Crystal record: Zr2Ir2NiCuAl2 (P-4m2)

The starting structure is a calculated one from the Open Quantum Materials Database.

How was it computed?
We optimised the atoms and lattice with plane-wave r2SCAN in our DFT code, keeping the symmetry. For comparison we relaxed it with PBEsol (our DFT code), the machine-learned potential SevenNet-0 and the hybrid HSEsol (our DFT code).

Computing times, on virtual CPUs of a shared AMD EPYC server
Method | k-points | One run
r2SCAN (our DFT code) | 8×8×6 | 74 s on 1 CPU
r2SCAN (VASP) | 8×8×6 | not given
PBEsol (our DFT code) | 8×8×6 | 48 s on 1 CPU
revTPSS (VASP) | 8×8×6 | not given
MN12-L (VASP) | 8×8×6 | not given
HSEsol (our DFT code) | 8×8×6 | 52 s on 8 CPUs
HSE06 (our DFT code) | 8×8×6 | 49 s on 8 CPUs
SevenNet-0 | n/a | under 1 s on 1 CPU
One run is the wall time to compute the 8-atom cell from scratch, at fixed geometry with those k-points, plus any analysis of its bands, orbitals and charges, which differs between methods.

The properties listed below are for a state with no moment on Ni. HSEsol tends to make a metal's bands too wide and its moments too large, so a GGA is often nearer to measurement. HSEsol is HSE06's screened hybrid on PBEsol in place of PBE. The density of states is a broadened average over interpolated bands, and can be 20% or more from the value at the Fermi level itself. The k-mesh alone can make changes of about 3% in the density of states, so its trend here is hardly resolved.

What does the calculation predict?
Property | Method and value
Formation energy (eV/atom) | r2SCAN gives −0.745, PBEsol gives −0.683, SevenNet-0 gives −0.734
Bulk modulus (GPa) | PBEsol gives 187, HSEsol gives 196
Density of states within 0.4 eV of E_F (states/eV per atom) | r2SCAN gives 0.61, PBEsol gives 0.63, HSEsol gives 0.50
Shear modulus (GPa) | HSEsol gives 38

What is known of its stability?
At 0 K, PBEsol finds no imaginary vibration at the zone centre, though SevenNet-0 finds a vibration that is very soft or unstable.

Where are the atoms?
data_Zr2Ir2NiCuAl2
_symmetry_space_group_name_H-M 'P-4m2'
_symmetry_Int_Tables_number 115
_cell_length_a 4.419
_cell_length_b 4.419
_cell_length_c 6.28
_cell_angle_alpha 90
_cell_angle_beta 90
_cell_angle_gamma 90
loop_
_atom_site_label
_atom_site_fract_x
_atom_site_fract_y
_atom_site_fract_z
Al1 0.5 0 0.2496
Ni1 0 0 0
Cu1 0.5 0.5 0.5
Zr1 0 0.5 0.2475
Ir1 0.5 0.5 0
Ir2 0 0 0.5